Crystal record: HgVF5 (C2/c)

The starting structure is that of CaCrF5 (C2/c), with Cr replaced by V, and Ca replaced by Hg.

VASP relaxed the atoms and the lattice in PBE+U, with PBE PAW potentials (F, V_pv, Hg), a 520 eV cutoff, Gaussian smearing of 0.05 eV, U = 3.25 eV on V d and 4×4×3 k-points along the computed cell's own vectors. r2SCAN was run once at that geometry, with no U, from the same starting spins. The spins are collinear and spin–orbit coupling is left out, so no moment has an orbital part. An atom's moment is the part within a sphere round it, so the atoms' moments needn't add up to the cell's. In a test, such moments on V to Ni lay typically 0.2 to 0.4 μB from measured ordered moments. In a test, a search of spin orders like the one below ended with antiparallel spins for three in four known antiferromagnets, and with parallel ones for seven in eight ferromagnets.

Computing times, on virtual CPUs of a shared Intel Xeon server
Method | k-points | Work | Runs | Total CPU time
PBE+U (VASP) | 4×4×3 | 1 cell of 14 atoms, relaxed | 18 | 44 h
r2SCAN (VASP) | 4×4×3 | 1 cell of 14 atoms, fixed geometry | 1 | 1.9 h
A total includes any relaxation, mostly from another method's geometry, and further runs for band edges, spin states, other properties or references, whose cells and meshes can differ.

The PBE+U formation energy is against the pure elements, each relaxed by the same method but with no U on V. It includes the fitted corrections of Wang et al. (2021) that the Materials Project uses: −0.462 eV for each F and −1.700 eV for each V. In a test on known compounds, such values lay typically 0.05 eV per atom from measured enthalpies, and over 0.18 in one case of ten. It doesn't show whether the crystal is stable against other compounds.

Net spin moment of the 14-atom cell: PBE+U gives 0.00 μB, r2SCAN gives 0.00 μB
Formation energy: PBE+U gives −2.565 eV/atom
Volume: PBE+U gives 15.76 Å³ per atom

In PBE+U the state given has antiparallel spins that cancel, and a gap at the computed k-points. Its spins started with sizes of 3 μB on V. The crystal was first relaxed from a start with parallel spins, and two other patterns of signs were then tried at that geometry. The lower lay 2 meV per atom of V below the first state, so it was relaxed in its turn and is the one given. The first had parallel spins, with a net moment of 4.00 μB for this cell. So small a difference leaves the true order open. The relaxation kept the symmetry of the atoms and their starting spins. Any distortions of under 0.02 Å were then averaged out.

The crystal is monoclinic (C2/c). Its 14-atom cell in POSCAR format:
HgVF5
1.0
4.6059 -3.3676 -0.0573
4.6059 3.3676 -0.0573
-3.3404 0 7.1545
F V Hg
10 2 2
Direct
0.7883 0.7455 0.3774
0.2545 0.2117 0.1226
0.2117 0.2545 0.6226
0.7455 0.7883 0.8774
0.9346 0.0654 0.25
0.0654 0.9346 0.75
0.7251 0.3039 0.9784
0.6961 0.2749 0.5216
0.2749 0.6961 0.0216
0.3039 0.7251 0.4784
0 0 0
0 0 0.5
0.5434 0.4566 0.25
0.4566 0.5434 0.75

Spin moments in μB, in the same order of atoms:
PBE+U: 0.00 0.00 0.00 0.00 0.00 0.00 −0.01 0.01 −0.01 0.01 1.89 −1.89 0.00 0.00
r2SCAN: 0.00 0.00 0.00 0.00 0.00 0.00 −0.01 0.01 −0.01 0.01 1.84 −1.84 0.00 0.00